Relaxed structures: CaGe2O5

In CaGe2O5, one Ge atom in 8 (6-fold site) was replaced by C or Ta. All runs used one cell of 32 atoms, in which the atoms and the lattice relaxed.

CaGe2O5 (C2/c), relaxed in r2SCAN+D3(BJ):
{"group": "C2/c", "cell": {"a": 6.523, "b": 8.766, "c": 6.859, "beta": 113.02}, "sites": [["Ca", "4e", 0, 0.3298, 0.75], ["Ge", "4a", 0, 0, 0], ["Ge", "4e", 0, 0.3149, 0.25], ["O", "4e", 0, 0.0695, 0.75], ["O", "8f", 0.1066, 0.2016, 0.102], ["O", "8f", 0.1929, 0.4395, 0.4286]]}

C substituting for Ge (6-fold site) in CaGe2O5 (C2/c), 1 in 8, relaxed in r2SCAN:
{"group": "P-1", "cell": {"a": 6.629, "b": 7.85, "c": 7.988, "alpha": 111.34, "beta": 90.48, "gamma": 92.14}, "sites": [["C", "1b", 0, 0, 0.5], ["Ca", "2i", 0.0688, 0.4222, 0.7392], ["Ca", "2i", 0.4046, 0.0544, 0.754], ["Ge", "1e", 0.5, 0.5, 0], ["Ge", "2i", 0.1168, 0.816, 0.0535], ["Ge", "2i", 0.2701, 0.2599, 0.2105], ["Ge", "2i", 0.4122, 0.6782, 0.4245], ["O", "2i", 0.0041, 0.7455, 0.8298], ["O", "2i", 0.0574, 0.1303, 0.4731], ["O", "2i", 0.0797, 0.1612, 0.8056], ["O", "2i", 0.2253, 0.4992, 0.3853], ["O", "2i", 0.2278, 0.6057, 0.0394], ["O", "2i", 0.2898, 0.0026, 0.0908], ["O", "2i", 0.3278, 0.881, 0.4252], ["O", "2i", 0.404, 0.2993, 0.0377], ["O", "2i", 0.4123, 0.3849, 0.7506], ["O", "2i", 0.4793, 0.2494, 0.3553]]}

C substituting for Ge (6-fold site) in CaGe2O5 (C2/c), 1 in 8, relaxed in PBEsol:
{"group": "P-1", "cell": {"a": 6.62, "b": 7.866, "c": 8.046, "alpha": 111.74, "beta": 90.93, "gamma": 91.53}, "sites": [["C", "1b", 0, 0, 0.5], ["Ca", "2i", 0.0639, 0.4202, 0.7459], ["Ca", "2i", 0.4062, 0.0546, 0.7509], ["Ge", "1e", 0.5, 0.5, 0], ["Ge", "2i", 0.1167, 0.8184, 0.0552], ["Ge", "2i", 0.2722, 0.261, 0.2085], ["Ge", "2i", 0.4146, 0.6786, 0.4225], ["O", "2i", 0.0041, 0.7435, 0.8306], ["O", "2i", 0.0553, 0.1325, 0.4759], ["O", "2i", 0.081, 0.1574, 0.8046], ["O", "2i", 0.2253, 0.6046, 0.0418], ["O", "2i", 0.2256, 0.501, 0.3804], ["O", "2i", 0.2932, 0.0022, 0.0914], ["O", "2i", 0.3293, 0.8832, 0.424], ["O", "2i", 0.4074, 0.3845, 0.7513], ["O", "2i", 0.4084, 0.2964, 0.0352], ["O", "2i", 0.4817, 0.2489, 0.3549]]}

C substituting for Ge (6-fold site) in CaGe2O5 (C2/c), 1 in 8, relaxed in r2SCAN+D3(BJ):
{"group": "P-1", "cell": {"a": 6.605, "b": 7.801, "c": 7.885, "alpha": 69.23, "beta": 89.6, "gamma": 87.27}, "sites": [["C", "1d", 0.5, 0, 0], ["Ca", "2i", 0.0955, 0.0544, 0.7446], ["Ca", "2i", 0.424, 0.4264, 0.7687], ["Ge", "1g", 0, 0.5, 0.5], ["Ge", "2i", 0.0935, 0.6764, 0.0723], ["Ge", "2i", 0.233, 0.2575, 0.2869], ["Ge", "2i", 0.384, 0.8132, 0.4457], ["O", "2i", 0.0175, 0.2497, 0.1474], ["O", "2i", 0.0835, 0.3877, 0.751], ["O", "2i", 0.0985, 0.2983, 0.4628], ["O", "2i", 0.1749, 0.8798, 0.074], ["O", "2i", 0.211, 0.0017, 0.4084], ["O", "2i", 0.273, 0.6033, 0.4605], ["O", "2i", 0.2803, 0.4951, 0.1055], ["O", "2i", 0.4177, 0.1651, 0.6971], ["O", "2i", 0.4404, 0.1291, 0.0316], ["O", "2i", 0.4926, 0.7475, 0.6715]]}

Ta substituting for Ge (6-fold site) in CaGe2O5 (C2/c), 1 in 8, relaxed in r2SCAN:
{"group": "P-1", "cell": {"a": 6.592, "b": 7.738, "c": 7.995, "alpha": 68.97, "beta": 87.66, "gamma": 84.78}, "sites": [["Ca", "2i", 0.1452, 0.0365, 0.6864], ["Ca", "2i", 0.347, 0.4709, 0.8097], ["Ge", "1g", 0, 0.5, 0.5], ["Ge", "2i", 0.1165, 0.6906, 0.0633], ["Ge", "2i", 0.2477, 0.2568, 0.254], ["Ge", "2i", 0.3701, 0.8027, 0.443], ["O", "2i", 0.0253, 0.6994, 0.8544], ["O", "2i", 0.0491, 0.3338, 0.7536], ["O", "2i", 0.1303, 0.3061, 0.4438], ["O", "2i", 0.1889, 0.9983, 0.3879], ["O", "2i", 0.2272, 0.9046, 0.9962], ["O", "2i", 0.2626, 0.5888, 0.5025], ["O", "2i", 0.3115, 0.5083, 0.1168], ["O", "2i", 0.3587, 0.2001, 0.0628], ["O", "2i", 0.458, 0.167, 0.7401], ["O", "2i", 0.4745, 0.7891, 0.6489], ["Ta", "1d", 0.5, 0, 0]]}

Ta substituting for Ge (6-fold site) in CaGe2O5 (C2/c), 1 in 8, relaxed in PBEsol:
{"group": "P-1", "cell": {"a": 6.581, "b": 7.744, "c": 8.014, "alpha": 68.86, "beta": 87.76, "gamma": 84.8}, "sites": [["Ca", "2i", 0.1476, 0.0348, 0.6857], ["Ca", "2i", 0.3454, 0.4715, 0.8101], ["Ge", "1g", 0, 0.5, 0.5], ["Ge", "2i", 0.1168, 0.69, 0.063], ["Ge", "2i", 0.2478, 0.2564, 0.2541], ["Ge", "2i", 0.3699, 0.8029, 0.4434], ["O", "2i", 0.0282, 0.697, 0.8528], ["O", "2i", 0.05, 0.3319, 0.7541], ["O", "2i", 0.1315, 0.3039, 0.446], ["O", "2i", 0.1854, 0.998, 0.3875], ["O", "2i", 0.228, 0.9057, 0.9937], ["O", "2i", 0.2658, 0.586, 0.5048], ["O", "2i", 0.315, 0.5081, 0.117], ["O", "2i", 0.3565, 0.2001, 0.0606], ["O", "2i", 0.4583, 0.1659, 0.7417], ["O", "2i", 0.4714, 0.7923, 0.6509], ["Ta", "1d", 0.5, 0, 0]]}

Ta substituting for Ge (6-fold site) in CaGe2O5 (C2/c), 1 in 8, relaxed in r2SCAN+D3(BJ):
{"group": "P-1", "cell": {"a": 6.554, "b": 7.708, "c": 7.982, "alpha": 69.01, "beta": 87.7, "gamma": 84.62}, "sites": [["Ca", "2i", 0.1476, 0.035, 0.6861], ["Ca", "2i", 0.3457, 0.4719, 0.8098], ["Ge", "1g", 0, 0.5, 0.5], ["Ge", "2i", 0.116, 0.6908, 0.0637], ["Ge", "2i", 0.2477, 0.2567, 0.2541], ["Ge", "2i", 0.3701, 0.8022, 0.4425], ["O", "2i", 0.0265, 0.6975, 0.8545], ["O", "2i", 0.0497, 0.3333, 0.7531], ["O", "2i", 0.1302, 0.3053, 0.4441], ["O", "2i", 0.1876, 0.9984, 0.3863], ["O", "2i", 0.2256, 0.9055, 0.9959], ["O", "2i", 0.2638, 0.5874, 0.5026], ["O", "2i", 0.3126, 0.5083, 0.1184], ["O", "2i", 0.3579, 0.2012, 0.0623], ["O", "2i", 0.4573, 0.1679, 0.7401], ["O", "2i", 0.473, 0.7915, 0.6487], ["Ta", "1d", 0.5, 0, 0]]}
